Relaxed structures: NbW3S2Se6

One point defect at a time was put into NbW3S2Se6: S vacancy; Se vacancy (site 3 of 3); W vacancy (next to 6 Se). The perfect cell has 24 atoms. Its lattice was held, and the atoms relaxed.

NbW3S2Se6 (Imm2), relaxed in r2SCAN+rVV10:
{"group": "Imm2", "cell": {"a": 3.311, "b": 25.678, "c": 5.736}, "sites": [["Nb", "2a", 0, 0, 0.6592], ["S", "4d", 0, 0.0598, 0.3255], ["Se", "4d", 0, 0.1854, 0.6678], ["Se", "4d", 0, 0.3147, 0.6688], ["Se", "4d", 0, 0.4346, 0.3377], ["W", "2b", 0, 0.5, 0.671], ["W", "4d", 0, 0.2501, 0.335]]}

A neutral S vacancy in NbW3S2Se6 (Imm2), 24-atom cell, relaxed in r2SCAN+rVV10:
23
Lattice="6.6213 0 0 -3.3107 0 5.7356 1.6553 -12.8392 2.8678" pbc="T T T"
S 4.967 -1.517 1.01
Se 3.311 -8.075 1.893
Se 6.62 -8.079 1.888
Se 3.308 -4.757 1.877
Se 6.622 -4.76 1.879
W 0 -6.418 3.796
W 3.309 -6.409 3.796
Se 0.033 -1.69 3.798
Se 3.279 -1.69 3.798
S 3.311 -11.68 3.886
S 6.622 -11.234 3.905
Se 1.659 -8.079 4.746
Se 4.961 -8.079 4.745
W 1.547 -12.782 4.843
W 5.076 -12.782 4.843
Se 1.653 -4.757 4.758
Se 4.968 -4.759 4.758
Se 1.636 -11.088 6.696
Se 4.986 -11.088 6.696
W -1.656 -6.427 6.663
W 1.655 -6.423 6.663
Nb 0.001 -12.829 7.594
Nb 3.311 -12.797 7.71

A neutral S vacancy in NbW3S2Se6 (Imm2), 24-atom cell, relaxed in rVV10:
23
Lattice="6.717 0 0 -3.3585 0 5.8159 1.6793 -12.8949 2.908" pbc="T T T"
S 5.038 -1.54 1.018
Se 3.359 -8.141 1.924
Se 6.716 -8.143 1.919
Se 3.357 -4.757 1.909
Se 6.717 -4.759 1.91
Se 0.026 -1.707 3.844
Se 3.333 -1.707 3.844
S 3.359 -11.564 3.946
S 6.717 -11.289 3.949
W 0 -6.451 3.855
W 3.357 -6.444 3.855
Se 1.683 -8.145 4.818
Se 5.034 -8.145 4.817
Se 1.677 -4.757 4.829
Se 5.039 -4.759 4.83
W 1.594 -12.852 4.872
W 5.124 -12.852 4.872
Se 1.655 -11.145 6.784
Se 5.063 -11.145 6.785
W -1.679 -6.459 6.762
W 1.679 -6.457 6.761
Nb 0 -12.889 7.763
Nb 3.359 -12.864 7.808

A neutral Se vacancy (site 3 of 3) in NbW3S2Se6 (Imm2), 24-atom cell, relaxed in r2SCAN+rVV10:
23
Lattice="6.6213 0 0 -3.3107 0 5.7356 1.6553 -12.8392 2.8678" pbc="T T T"
S 1.655 -1.537 0.978
S 4.966 -1.537 0.979
Se 6.621 -8.135 1.931
Se 3.311 -8.05 1.894
Se 3.311 -4.765 1.931
W 0.001 0.001 1.865
W 3.31 -0.001 1.864
S 3.311 -11.308 3.844
S 6.621 -11.31 3.844
W 0 -6.415 3.754
W 3.311 -6.413 3.839
Se 0 -1.69 3.77
Se 3.311 -1.685 3.776
Se 1.625 -8.05 4.811
Se 4.997 -8.05 4.811
Se 1.661 -4.766 4.797
Se 4.96 -4.766 4.797
Nb -1.651 -0.005 4.798
Nb 1.652 -0.005 4.797
Se 1.656 -11.164 6.645
Se 4.966 -11.169 6.646
W -1.731 -6.419 6.751
W 1.731 -6.419 6.751

A neutral Se vacancy (site 3 of 3) in NbW3S2Se6 (Imm2), 24-atom cell, relaxed in rVV10:
23
Lattice="6.717 0 0 -3.3585 0 5.8159 1.6793 -12.8949 2.908" pbc="T T T"
S 1.68 -1.561 0.989
S 5.038 -1.561 0.99
Se 3.358 -8.099 1.922
W 0.001 -0.002 1.888
W 3.358 -0.003 1.888
Se 6.717 -8.211 1.961
Se 3.358 -4.755 1.956
W -0.001 -6.436 3.79
Se 0 -1.723 3.822
Se 3.359 -1.717 3.829
S 3.359 -11.345 3.894
S 6.717 -11.346 3.894
W 3.358 -6.434 3.894
Se 1.648 -8.1 4.879
Se 5.068 -8.1 4.879
Se 1.683 -4.757 4.868
Se 5.033 -4.757 4.867
Nb -1.675 -0.007 4.864
Nb 1.676 -0.008 4.863
Se 1.679 -11.193 6.739
Se 5.038 -11.197 6.74
W -1.773 -6.441 6.857
W 1.772 -6.441 6.857

A neutral W vacancy (next to 6 Se) in NbW3S2Se6 (Imm2), 24-atom cell, relaxed in r2SCAN+rVV10:
23
Lattice="6.6213 0 0 -3.3107 0 5.7356 1.6553 -12.8392 2.8678" pbc="T T T"
S 1.658 -1.516 1.051
S 4.965 -1.529 1.064
Se 0.253 -4.644 2.006
Se 3.058 -4.646 2.005
W 0.117 -6.411 3.732
W 3.193 -6.41 3.733
S 3.317 -11.306 3.928
S 6.617 -11.309 3.931
Se 0.002 -1.676 3.864
Se 3.31 -1.681 3.867
Se 1.655 -8.311 4.34
Se 4.965 -8.039 4.631
Se 4.966 -4.832 4.702
W 1.657 -12.834 4.819
W 4.966 -12.837 4.827
Se 1.655 -5.053 5.093
Se 1.659 -11.152 6.725
Se 4.964 -11.137 6.728
W -1.657 -6.479 6.651
Se 0.105 -7.934 7.425
Se 3.199 -7.931 7.422
Nb -0.003 -12.826 7.738
Nb 3.316 -12.833 7.748

A neutral W vacancy (next to 6 Se) in NbW3S2Se6 (Imm2), 24-atom cell, relaxed in rVV10:
23
Lattice="6.717 0 0 -3.3585 0 5.8159 1.6793 -12.8949 2.908" pbc="T T T"
S 5.035 -1.553 1.072
S 1.679 -1.539 1.058
Se 3.145 -4.652 2.024
Se 0.218 -4.649 2.025
W 3.357 -0.001 1.979
W 0.116 -6.43 3.791
W 3.245 -6.431 3.791
Se 0 -1.708 3.916
Se 3.356 -1.713 3.919
S 3.362 -11.342 3.977
S 6.711 -11.344 3.98
Se 1.68 -8.366 4.415
Se 5.039 -8.093 4.705
Se 5.039 -4.821 4.781
W 1.679 -12.893 4.88
Se 1.681 -5.036 5.165
Se 1.682 -11.18 6.815
Se 5.033 -11.165 6.818
W -1.678 -6.503 6.751
Se 0.108 -7.997 7.54
Se 3.251 -7.995 7.539
Nb -0.004 -12.882 7.842
Nb 3.36 -12.89 7.853
